Relaxed structures: YSi2TaO8

In YSi2TaO8, every O atom was replaced by S or Se. Each began in the structure of YSi2TaO8, and the atoms and the lattice relaxed within its symmetry.

YSi2TaO8 (I-4m2), relaxed in r2SCAN+D3(BJ) (our DFT code):
{"group": "I-4m2", "cell": {"a": 6.653, "c": 5.929}, "sites": [["O", "8i", 0, 0.195, 0.3323], ["O", "8i", 0, 0.3264, 0.9407], ["Si", "2b", 0, 0, 0.5], ["Si", "2d", 0, 0.5, 0.75], ["Ta", "2c", 0, 0.5, 0.25], ["Y", "2a", 0, 0, 0]]}

YSi2TaO8 (I-4m2), relaxed in MS0 (VASP):
{"group": "I-4m2", "cell": {"a": 6.673, "c": 5.95}, "sites": [["O", "8i", 0, 0.1946, 0.3319], ["O", "8i", 0, 0.3268, 0.941], ["Si", "2b", 0, 0, 0.5], ["Si", "2d", 0, 0.5, 0.75], ["Ta", "2c", 0, 0.5, 0.25], ["Y", "2a", 0, 0, 0]]}

YSi2TaS8 (I-4m2), unstable to distortion according to a learned potential, relaxed in PBEsol (our DFT code):
{"group": "I-4m2", "cell": {"a": 8.28, "c": 7.331}, "sites": [["S", "8i", 0, 0.1908, 0.3034], ["S", "8i", 0, 0.3246, 0.9599], ["Si", "2b", 0, 0, 0.5], ["Si", "2d", 0, 0.5, 0.75], ["Ta", "2c", 0, 0.5, 0.25], ["Y", "2a", 0, 0, 0]]}

YSi2TaSe8 (I-4m2), unstable to distortion according to a learned potential, relaxed in PBEsol (our DFT code):
{"group": "I-4m2", "cell": {"a": 8.695, "c": 7.817}, "sites": [["Se", "8i", 0, 0.1909, 0.2977], ["Se", "8i", 0, 0.3228, 0.9622], ["Si", "2b", 0, 0, 0.5], ["Si", "2d", 0, 0.5, 0.75], ["Ta", "2c", 0, 0.5, 0.25], ["Y", "2a", 0, 0, 0]]}

YSi2TaSe8 (I-4m2), unstable to distortion according to a learned potential, relaxed in r2SCAN+D3(BJ) (our DFT code):
{"group": "I-4m2", "cell": {"a": 8.725, "c": 7.814}, "sites": [["Se", "8i", 0, 0.1904, 0.3009], ["Se", "8i", 0, 0.3232, 0.9594], ["Si", "2b", 0, 0, 0.5], ["Si", "2d", 0, 0.5, 0.75], ["Ta", "2c", 0, 0.5, 0.25], ["Y", "2a", 0, 0, 0]]}

YSi2TaSe8 (I-4m2), unstable to distortion according to a learned potential, relaxed in MS0 (VASP):
{"group": "I-4m2", "cell": {"a": 8.793, "c": 7.828}, "sites": [["Se", "8i", 0, 0.1892, 0.2989], ["Se", "8i", 0, 0.3252, 0.9618], ["Si", "2b", 0, 0, 0.5], ["Si", "2d", 0, 0.5, 0.75], ["Ta", "2c", 0, 0.5, 0.25], ["Y", "2a", 0, 0, 0]]}
